Relaxed structures: Au

Films of Au with (001) faces were cut to different thicknesses. Each has the bulk's composition, and bare surfaces. The in-plane lattice was held at the bulk's, and all atoms relaxed.

Au (Im-3m), relaxed in PBE (GPAW):
{"group": "Im-3m", "cell": {"a": 3.32}, "sites": [["Au", "2a", 0, 0, 0]]}

The (001) surface of Au (Im-3m), 5.0 Å film, relaxed in PBE (GPAW):
3
Lattice="3.3196 0 0 0 3.3196 0 0 0 16.3004" pbc="T T F"
Au 1.66 1.66 6.552
Au 0 0 8.15
Au 1.66 1.66 9.749

The (001) surface of Au (Im-3m), 8.3 Å film, relaxed in PBE (GPAW):
5
Lattice="3.3196 0 0 0 3.3196 0 0 0 19.6008" pbc="T T F"
Au 1.66 1.66 6.566
Au 0 0 8.138
Au 1.66 1.66 9.8
Au 0 0 11.463
Au 1.66 1.66 13.035

The (001) surface of Au (Im-3m), 11.6 Å film, relaxed in PBE (GPAW):
7
Lattice="3.3196 0 0 0 3.3196 0 0 0 22.9013" pbc="T T F"
Au 1.66 1.66 6.541
Au 0 0 8.115
Au 1.66 1.66 9.796
Au 0 0 11.451
Au 1.66 1.66 13.106
Au 0 0 14.786
Au 1.66 1.66 16.36

The (001) surface of Au (Im-3m), 14.9 Å film, relaxed in PBE (GPAW):
9
Lattice="3.3196 0 0 0 3.3196 0 0 0 26.2017" pbc="T T F"
Au 1.66 1.66 6.553
Au 0 0 8.118
Au 1.66 1.66 9.799
Au 0 0 11.436
Au 1.66 1.66 13.101
Au 0 0 14.765
Au 1.66 1.66 16.402
Au 0 0 18.084
Au 1.66 1.66 19.649
